Tetragonal Pd5AgZn4 from first principles

The starting structure is a calculated one from the Alexandria database (agm003643304).

The geometry is from r2SCAN (our DFT code, 500 eV cutoff) under symmetry constraints. Values from PBEsol (our DFT code) and the machine-learned potential MACE-MPA-0 follow a separate relaxation.

Computing times, on virtual CPUs of a shared AMD EPYC server
Method | k-points | One run
r2SCAN (our DFT code) | 11×11×2 | 61 s on 1 CPU
r2SCAN (VASP) | 11×11×2 | not given
PBEsol (our DFT code) | 11×11×2 | 44 s on 1 CPU
r2SCAN+rVV10 (our DFT code) | 11×11×2 | 35 s on 1 CPU
HSE06 (our DFT code) | 10×10×2 | 44 s on 6 CPUs
HSEsol (our DFT code) | 10×10×2 | 47 s on 6 CPUs
MACE-MPA-0 | n/a | under 1 s on 1 CPU
One run is the wall time to compute the 10-atom cell from scratch, at fixed geometry with those k-points, plus any analysis of its bands, orbitals and charges, which differs between methods.

The density of states is a broadened average over interpolated bands, and can be 20% or more from the value at the Fermi level itself.

The crystal is tetragonal (P4/mmm). Its primitive cell in JSON:
{"lattice_angstrom": [[2.9132, 0.0, 0.0], [0.0, 2.9132, 0.0], [0.0, 0.0, 16.8953]], "species": ["Zn", "Zn", "Zn", "Zn", "Pd", "Pd", "Pd", "Pd", "Pd", "Ag"], "fractional": [[0.5, 0.5, 0.0976], [0.5, 0.5, 0.9024], [0.5, 0.5, 0.2925], [0.5, 0.5, 0.7075], [0.0, 0.0, 0.0], [0.0, 0.0, 0.1943], [0.0, 0.0, 0.8057], [0.0, 0.0, 0.3842], [0.0, 0.0, 0.6158], [0.5, 0.5, 0.5]]}

At 0 K, PBEsol finds no imaginary vibration at the zone centre.

Property | r2SCAN | PBEsol | MACE-MPA-0
Formation energy (eV/atom) | −0.516 | −0.492 | −0.485
Volume per atom (Å³) | 14.34 | 14.06 | 14.89
Bulk modulus (GPa) | n/a | 164 | 125
Density of states at E_F (states/eV per atom) | 0.23 | 0.23 | n/a
Shear modulus (GPa) | n/a | 57 | 36
Debye temperature from elasticity (K) | n/a | 320 | 260
Highest phonon at Γ (cm⁻¹) | n/a | 221 | 181

It has no band gap in r2SCAN. It has none in HSE06 or HSEsol either.